Relaxed structures: YInSe3

In YInSe3, every In atom was replaced by Al or Ga. Each began in the structure of YInSe3, and the atoms and the lattice relaxed within its symmetry.

YInSe3 (P3m1), relaxed in rev-vdW-DF2 (Quantum ESPRESSO):
{"group": "P3m1", "cell": {"a": 4.156, "c": 9.633}, "sites": [["In", "1b", "1/3", "2/3", 0.4326], ["Se", "1a", 0, 0, 0.5511], ["Se", "1b", "1/3", "2/3", 0.1674], ["Se", "1c", "2/3", "1/3", 0.8483], ["Y", "1a", 0, 0, 0.994]]}

YInSe3 (P3m1), relaxed in LDA (VASP):
{"group": "P3m1", "cell": {"a": 4.094, "c": 9.359}, "sites": [["In", "1b", "1/3", "2/3", 0.4366], ["Se", "1a", 0, 0, 0.5577], ["Se", "1b", "1/3", "2/3", 0.1663], ["Se", "1c", "2/3", "1/3", 0.8413], ["Y", "1a", 0, 0, 0.9914]]}

YAlSe3 (P3m1), relaxed in r2SCAN+D3(BJ) (VASP):
{"group": "P3m1", "cell": {"a": 3.994, "c": 9.592}, "sites": [["Al", "1b", "1/3", "2/3", 0.4283], ["Se", "1a", 0, 0, 0.527], ["Se", "1b", "1/3", "2/3", 0.1867], ["Se", "1c", "2/3", "1/3", 0.8488], ["Y", "1a", 0, 0, 0.0026]]}

YAlSe3 (P3m1), relaxed in rev-vdW-DF2 (Quantum ESPRESSO):
{"group": "P3m1", "cell": {"a": 4.008, "c": 9.604}, "sites": [["Al", "1b", "1/3", "2/3", 0.4283], ["Se", "1a", 0, 0, 0.5301], ["Se", "1b", "1/3", "2/3", 0.1848], ["Se", "1c", "2/3", "1/3", 0.8485], ["Y", "1a", 0, 0, 0.0018]]}

YAlSe3 (P3m1), relaxed in LDA (VASP):
{"group": "P3m1", "cell": {"a": 3.947, "c": 9.403}, "sites": [["Al", "1b", "1/3", "2/3", 0.4309], ["Se", "1a", 0, 0, 0.5353], ["Se", "1b", "1/3", "2/3", 0.1839], ["Se", "1c", "2/3", "1/3", 0.8433], ["Y", "1a", 0, 0, 0]]}

YGaSe3 (P3m1), relaxed in r2SCAN+D3(BJ) (VASP):
{"group": "P3m1", "cell": {"a": 4.006, "c": 9.528}, "sites": [["Ga", "1b", "1/3", "2/3", 0.4298], ["Se", "1a", 0, 0, 0.5333], ["Se", "1b", "1/3", "2/3", 0.1836], ["Se", "1c", "2/3", "1/3", 0.8459], ["Y", "1a", 0, 0, 0.0008]]}

YGaSe3 (P3m1), relaxed in rev-vdW-DF2 (Quantum ESPRESSO):
{"group": "P3m1", "cell": {"a": 4.025, "c": 9.504}, "sites": [["Ga", "1b", "1/3", "2/3", 0.4308], ["Se", "1a", 0, 0, 0.5368], ["Se", "1b", "1/3", "2/3", 0.1815], ["Se", "1c", "2/3", "1/3", 0.8446], ["Y", "1a", 0, 0, 0.9996]]}

YGaSe3 (P3m1), relaxed in LDA (VASP):
{"group": "P3m1", "cell": {"a": 3.954, "c": 9.278}, "sites": [["Ga", "1b", "1/3", "2/3", 0.4341], ["Se", "1a", 0, 0, 0.5422], ["Se", "1b", "1/3", "2/3", 0.1814], ["Se", "1c", "2/3", "1/3", 0.8381], ["Y", "1a", 0, 0, 0.9976]]}

YGaSe3 (P3m1), held on the lattice of YInSe3, relaxed in r2SCAN+D3(BJ) (VASP):
{"group": "P3m1", "cell": {"a": 4.145, "c": 9.661}, "sites": [["Ga", "1b", "1/3", "2/3", 0.425], ["Se", "1a", 0, 0, 0.5239], ["Se", "1b", "1/3", "2/3", 0.1811], ["Se", "1c", "2/3", "1/3", 0.8592], ["Y", "1a", 0, 0, 0.0042]]}

YGaSe3 (P3m1), held on the lattice of YInSe3, relaxed in rev-vdW-DF2 (Quantum ESPRESSO):
{"group": "P3m1", "cell": {"a": 4.157, "c": 9.631}, "sites": [["Ga", "1b", "1/3", "2/3", 0.4264], ["Se", "1a", 0, 0, 0.5278], ["Se", "1b", "1/3", "2/3", 0.179], ["Se", "1c", "2/3", "1/3", 0.8573], ["Y", "1a", 0, 0, 0.0029]]}

YGaSe3 (P3m1), held on the lattice of YInSe3, relaxed in LDA (VASP):
{"group": "P3m1", "cell": {"a": 4.094, "c": 9.358}, "sites": [["Ga", "1b", "1/3", "2/3", 0.4308], ["Se", "1a", 0, 0, 0.5339], ["Se", "1b", "1/3", "2/3", 0.1785], ["Se", "1c", "2/3", "1/3", 0.8501], ["Y", "1a", 0, 0, 0.0002]]}
